Relaxed structures: CuGaO2

Films of CuGaO2 with (10-10) faces were cut to different thicknesses. Each has the bulk's composition, and bare surfaces. The in-plane lattice was held at the bulk's, and all atoms relaxed.

CuGaO2 (P63/mmc), relaxed in LDA:
{"group": "P6_3/mmc", "cell": {"a": 2.936, "c": 11.282}, "sites": [["Cu", "2c", "1/3", "2/3", 0.25], ["Ga", "2a", 0, 0, 0], ["O", "4f", "1/3", "2/3", 0.089]]}

The (10-10) surface of CuGaO2 (P63/mmc), 5.1 Å film, relaxed in LDA:
16
Lattice="2.9356 0 0 0 11.2824 0 0 0 17.2372" pbc="T T F"
O 0 1.017 6.538
O 0 4.624 6.538
Cu 0 2.821 6.645
Ga 1.468 0.247 7.391
Ga 1.468 5.394 7.391
O 0 6.634 8.043
O 0 10.289 8.043
Cu 0 8.462 8.196
Cu 1.468 2.821 9.041
O 1.468 0.993 9.194
O 1.468 4.648 9.194
Ga 0 5.889 9.846
Ga 0 11.035 9.846
Cu 1.468 8.462 10.592
O 1.468 6.658 10.699
O 1.468 10.265 10.699

The (10-10) surface of CuGaO2 (P63/mmc), 7.6 Å film, relaxed in LDA:
24
Lattice="2.9356 0 0 0 11.2824 0 0 0 19.7795" pbc="T T F"
O 0 1.002 6.527
O 0 4.639 6.527
Cu 0 2.821 6.619
Ga 1.468 0.197 7.361
Ga 1.468 5.444 7.361
O 0 6.63 8.108
O 0 10.294 8.108
Cu 0 8.462 8.255
O 1.468 1.014 9.113
Cu 1.468 2.821 9.142
O 1.468 4.627 9.113
Ga 0 0 9.89
Ga 0 5.641 9.89
Cu 1.468 8.462 10.637
O 1.468 6.655 10.667
O 1.468 10.269 10.667
Cu 0 2.821 11.524
O 0 0.988 11.671
O 0 4.653 11.671
Ga 1.468 5.838 12.419
Ga 1.468 11.085 12.419
Cu 0 8.462 13.16
O 0 6.644 13.252
O 0 10.28 13.252

The (10-10) surface of CuGaO2 (P63/mmc), 10.2 Å film, relaxed in LDA:
32
Lattice="2.9356 0 0 0 11.2824 0 0 0 22.3218" pbc="T T F"
O 0 1.001 6.522
O 0 4.64 6.522
Cu 0 2.821 6.62
Ga 1.468 0.209 7.364
Ga 1.468 5.432 7.364
O 0 6.636 8.108
O 0 10.288 8.108
Cu 0 8.462 8.248
O 1.468 1.004 9.112
Cu 1.468 2.821 9.134
O 1.468 4.637 9.112
Ga 0 5.689 9.882
Ga 0 11.235 9.882
O 1.468 6.649 10.732
Cu 1.468 8.462 10.742
O 1.468 10.275 10.732
O 0 1.008 11.59
Cu 0 2.821 11.58
O 0 4.633 11.59
Ga 1.468 0.047 12.44
Ga 1.468 5.594 12.44
O 0 6.645 13.209
Cu 0 8.462 13.188
O 0 10.279 13.209
Cu 1.468 2.821 14.074
O 1.468 0.994 14.213
O 1.468 4.647 14.213
Ga 0 5.85 14.958
Ga 0 11.074 14.958
Cu 1.468 8.462 15.702
O 1.468 6.642 15.799
O 1.468 10.281 15.799

The (10-10) surface of CuGaO2 (P63/mmc), 12.7 Å film, relaxed in LDA:
40
Lattice="2.9356 0 0 0 11.2824 0 0 0 24.864" pbc="T T F"
O 0 1.001 6.521
O 0 4.641 6.521
Cu 0 2.821 6.618
Ga 1.468 0.207 7.362
Ga 1.468 5.435 7.362
O 0 6.635 8.111
O 0 10.289 8.111
Cu 0 8.462 8.25
O 1.468 1.004 9.109
Cu 1.468 2.821 9.136
O 1.468 4.637 9.109
Ga 0 5.677 9.883
Ga 0 11.247 9.883
O 1.468 6.656 10.728
Cu 1.468 8.462 10.722
O 1.468 10.268 10.728
O 0 0.997 11.587
Cu 0 2.821 11.569
O 0 4.644 11.587
Ga 1.468 0 12.432
Ga 1.468 5.641 12.432
O 0 6.638 13.277
Cu 0 8.462 13.295
O 0 10.286 13.277
O 1.468 1.014 14.136
Cu 1.468 2.821 14.142
O 1.468 4.627 14.136
Ga 0 0.036 14.981
Ga 0 5.605 14.981
Cu 1.468 8.462 15.728
O 1.468 6.646 15.755
O 1.468 10.278 15.755
Cu 0 2.821 16.614
O 0 0.994 16.753
O 0 4.647 16.753
Ga 1.468 5.848 17.502
Ga 1.468 11.076 17.502
Cu 0 8.462 18.246
O 0 6.642 18.343
O 0 10.282 18.343
